Relaxed structures: LiMgH3

One point defect at a time was put into LiMgH3: Mg-on-Li antisite; Mg vacancy; Li-on-Mg antisite. The perfect cell has 70 atoms. Its lattice was held, and the atoms relaxed.

LiMgH3 (R3c), relaxed in PBE (GPAW):
{"group": "R3c", "cell": {"a": 4.957, "c": 13.324}, "sites": [["H", "18b", 0.0078, 0.3037, 0.1027], ["Li", "6a", 0, 0, 0.2109], ["Mg", "6a", 0, 0, 0.0013]]}

A neutral Mg-on-Li antisite in LiMgH3 (R3c), 70-atom cell, spin-polarized, relaxed in PBE (GPAW):
{"group": "R3", "cell": {"a": 13.115, "c": 13.324}, "sites": [["H", "9b", 0.0028, 0.3215, 0.564], ["H", "9b", 0.0156, 0.6722, 0.3979], ["H", "9b", 0.0341, 0.5687, 0.5631], ["H", "9b", 0.0364, 0.9116, 0.3949], ["H", "9b", 0.0393, 0.8899, 0.7297], ["H", "9b", 0.0515, 0.5612, 0.2295], ["H", "9b", 0.0611, 0.5865, 0.898], ["H", "9b", 0.0622, 0.9124, 0.0655], ["H", "9b", 0.1289, 0.0447, 0.8976], ["H", "9b", 0.1354, 0.389, 0.7312], ["H", "9b", 0.1361, 0.3673, 0.0639], ["H", "9b", 0.147, 0.037, 0.5629], ["H", "9b", 0.1541, 0.0595, 0.2324], ["H", "9b", 0.1575, 0.3881, 0.397], ["Li", "3a", 0, 0, 0.7884], ["Li", "9b", 0.047, 0.2381, 0.9538], ["Li", "9b", 0.048, 0.2384, 0.456], ["Li", "9b", 0.1426, 0.7149, 0.7883], ["Li", "9b", 0.1437, 0.7147, 0.2894], ["Mg", "3a", 0, 0, 0.2886], ["Mg", "3a", 0, 0, 0.5071], ["Mg", "3a", 0, 0, 0.9985], ["Mg", "9b", 0.0482, 0.2385, 0.666], ["Mg", "9b", 0.0491, 0.2415, 0.1645], ["Mg", "9b", 0.1371, 0.7156, 0.9998], ["Mg", "9b", 0.1441, 0.7152, 0.4995]]}

A neutral Mg vacancy in LiMgH3 (R3c), 70-atom cell, spin-polarized, relaxed in PBE (GPAW):
{"group": "R3", "cell": {"a": 13.115, "c": 13.324}, "sites": [["H", "9b", 0.0067, 0.3245, 0.5644], ["H", "9b", 0.0124, 0.6722, 0.396], ["H", "9b", 0.0299, 0.5651, 0.5612], ["H", "9b", 0.0387, 0.9113, 0.3957], ["H", "9b", 0.0411, 0.8902, 0.7318], ["H", "9b", 0.0528, 0.562, 0.2292], ["H", "9b", 0.0594, 0.5856, 0.8989], ["H", "9b", 0.0718, 0.9037, 0.0656], ["H", "9b", 0.1319, 0.3869, 0.7314], ["H", "9b", 0.1342, 0.3716, 0.065], ["H", "9b", 0.1373, 0.0574, 0.8969], ["H", "9b", 0.145, 0.0358, 0.5632], ["H", "9b", 0.155, 0.0604, 0.2291], ["H", "9b", 0.1591, 0.3859, 0.3939], ["Li", "3a", 0, 0, 0.2836], ["Li", "3a", 0, 0, 0.819], ["Li", "9b", 0.0411, 0.2225, 0.9547], ["Li", "9b", 0.0514, 0.2379, 0.4551], ["Li", "9b", 0.1425, 0.7139, 0.2898], ["Li", "9b", 0.1474, 0.7173, 0.7878], ["Mg", "3a", 0, 0, 0.4975], ["Mg", "9b", 0.0459, 0.236, 0.6665], ["Mg", "9b", 0.0488, 0.243, 0.1672], ["Mg", "9b", 0.1393, 0.7131, 0.4975], ["Mg", "9b", 0.145, 0.7186, 0.9986]]}

A neutral Li-on-Mg antisite in LiMgH3 (R3c), 70-atom cell, spin-polarized, relaxed in PBE (GPAW):
{"group": "R3", "cell": {"a": 13.115, "c": 13.324}, "sites": [["H", "9b", 0.0037, 0.3229, 0.5639], ["H", "9b", 0.0142, 0.6736, 0.3968], ["H", "9b", 0.0319, 0.5681, 0.5631], ["H", "9b", 0.0397, 0.9119, 0.3971], ["H", "9b", 0.041, 0.8909, 0.7313], ["H", "9b", 0.0505, 0.5604, 0.2304], ["H", "9b", 0.0595, 0.5847, 0.8983], ["H", "9b", 0.0668, 0.913, 0.064], ["H", "9b", 0.1293, 0.0498, 0.8977], ["H", "9b", 0.1332, 0.386, 0.7319], ["H", "9b", 0.1346, 0.3676, 0.0638], ["H", "9b", 0.1451, 0.0361, 0.5638], ["H", "9b", 0.1547, 0.0614, 0.2307], ["H", "9b", 0.159, 0.3882, 0.3964], ["Li", "3a", 0, 0, 0.287], ["Li", "3a", 0, 0, 0.7982], ["Li", "3a", 0, 0, 0.9997], ["Li", "9b", 0.0461, 0.2311, 0.9558], ["Li", "9b", 0.049, 0.2387, 0.4554], ["Li", "9b", 0.1425, 0.7144, 0.2895], ["Li", "9b", 0.1454, 0.7141, 0.7868], ["Mg", "3a", 0, 0, 0.4984], ["Mg", "9b", 0.0468, 0.2375, 0.6657], ["Mg", "9b", 0.0476, 0.2386, 0.1652], ["Mg", "9b", 0.1414, 0.7132, 0.4987], ["Mg", "9b", 0.1435, 0.7156, 0.9982]]}
